Computed properties of MoIr4Cu3Al4 (C2)

The starting structure is that of Al2Cu (I4/mcm), with 1/2 of the Al replaced by Ir and 1/4 of the Cu replaced by Mo in one ordered arrangement.

How was it computed?
Our DFT code relaxed the cell in r2SCAN, with our DFT code's soft PAW datasets, plane waves to 500 eV, Gaussian smearing of 0.1 eV. That geometry also served for the hybrid HSE06 (our DFT code). A copy was also relaxed with PBEsol (our DFT code).

Computing times, on virtual CPUs of a shared AMD EPYC server
Method | k-points | One run
r2SCAN (our DFT code) | 8×8×4 | 96 s on 2 CPUs
r2SCAN (VASP) | 8×8×4 | not given
PBEsol (our DFT code) | 8×8×4 | 1.7 min on 1 CPU
r2SCAN+SOC (our DFT code) | 8×8×4 | 3.4 min on 4 CPUs
HSE06 (our DFT code) | 8×8×4 | 2 min on 8 CPUs
One run is the wall time to compute the 12-atom cell from scratch, at fixed geometry with those k-points, plus any analysis of its bands, orbitals and charges, which differs between methods.

HSE06 tends to make a metal's bands too wide and its moments too large, so a GGA is often nearer to measurement. The density of states is a broadened average over interpolated bands, and can be 20% or more from the value at the Fermi level itself.

Where are the atoms?
data_MoIr4Cu3Al4
_symmetry_space_group_name_H-M 'C2'
_symmetry_Int_Tables_number 5
_cell_length_a 8.155
_cell_length_b 4.643
_cell_length_c 8.708
_cell_angle_alpha 90
_cell_angle_beta 92.38
_cell_angle_gamma 90
loop_
_atom_site_label
_atom_site_fract_x
_atom_site_fract_y
_atom_site_fract_z
Al1 0.4954 0.279 0.2554
Al2 0.1673 0.5658 0.0036
Cu1 0.1631 0.261 0.2454
Cu2 0 0.0521 0
Mo1 0 0.3917 0.5
Ir1 0.1689 0.2641 0.7656
Ir2 0.33 0.4082 0.5047

What does the calculation predict?
Formation energy (eV/atom): r2SCAN gives −0.345, PBEsol gives −0.309
Volume per atom (Å³): r2SCAN gives 13.73, PBEsol gives 13.61
Bulk modulus (GPa): PBEsol gives 212
Density of states within 0.4 eV of E_F (states/eV per atom): r2SCAN gives 0.45, HSE06 gives 0.35, PBEsol gives 0.49
Shear modulus (GPa): PBEsol gives 82
Debye temperature from elasticity (K): PBEsol gives 368

It has no band gap in r2SCAN. It has none in HSE06 either.

What is known of its stability?
At 0 K, PBEsol finds no imaginary vibration at the zone centre.